Computed properties of K2MgZnAs2 (P-4m2)

This crystal was built from Na2MgZnAs2 (P-4m2) by replacing Na by K.

Structure relaxed by r2SCAN in the program VASP. Also run on that structure: the hybrid HSE06 (VASP).

Computing times, on virtual CPUs of a shared Intel Xeon server
Method | k-points | One run
r2SCAN (VASP) | 6×6×3 | 3 min on 1 CPU
LMBJ (VASP) | 6×6×3 | 2.3 min on 1 CPU
MS2 (VASP) | 6×6×3 | 2.9 min on 1 CPU
DD-PBE0 (VASP) | 3×3×2 | 75 s on 1 CPU
HSE06 (VASP) | 3×3×2 | 1.9 min on 1 CPU
One run is the wall time to compute the 6-atom cell from scratch, at fixed geometry with those k-points, plus any analysis of its bands, orbitals and charges, which differs between methods. One run of DD-PBE0 (VASP) leaves out the run for its permittivity.

For the thermal conductivity, force constants were fitted to randomly displaced supercells, with k-meshes of their own, for the phonons' Boltzmann equation with three-phonon, four-phonon and isotope scattering. The crystal is perfect, ordered and at its 0 K volume, and conduction and scattering by electrons are left out. With r2SCAN or PBEsol, half of about 90 measured crystals came within a fifth and nine in ten within a factor of 2, not counting the softest and most anharmonic, for which no value is given. Heat that tunnels between modes is added, by Wigner's formula. Where no program gave Born charges under r2SCAN, PBEsol's were used, which in eleven tests changed a value by up to 4%. A random alloy can conduct several times less than an ordered one, and tens of times less if its masses differ widely. A learned potential lacks long-range dipole forces, and is typically 10 to 25% from DFT.

Method | Band gap (eV) | Formation energy (eV/atom) | Volume per atom (Å³) | Mean lattice thermal conductivity at 300 K (W/(m K))
r2SCAN | 1.01 | −0.716 | 25.34 | 2.75
HSE06 | 1.36 | n/a | n/a | n/a

In r2SCAN the gap is nearly direct; the valence edge is mainly As p; the conduction edge is mainly Zn s and As s. LDA+SOC in the program GPAW disagrees on the band gap, giving 0.32 eV. All-electron LDA in the program Elk disagrees on the band gap, giving 0.41 eV.

At 0 K, PBEsol in the program VASP finds no imaginary vibration at the zone centre.

data_K2MgZnAs2
_symmetry_space_group_name_H-M 'P-4m2'
_symmetry_Int_Tables_number 115
_cell_length_a 4.412
_cell_length_b 4.412
_cell_length_c 7.811
_cell_angle_alpha 90
_cell_angle_beta 90
_cell_angle_gamma 90
loop_
_atom_site_label
_atom_site_fract_x
_atom_site_fract_y
_atom_site_fract_z
K1 0 0.5 0.351
Mg1 0 0 0
Zn1 0.5 0.5 0
As1 0.5 0 0.1898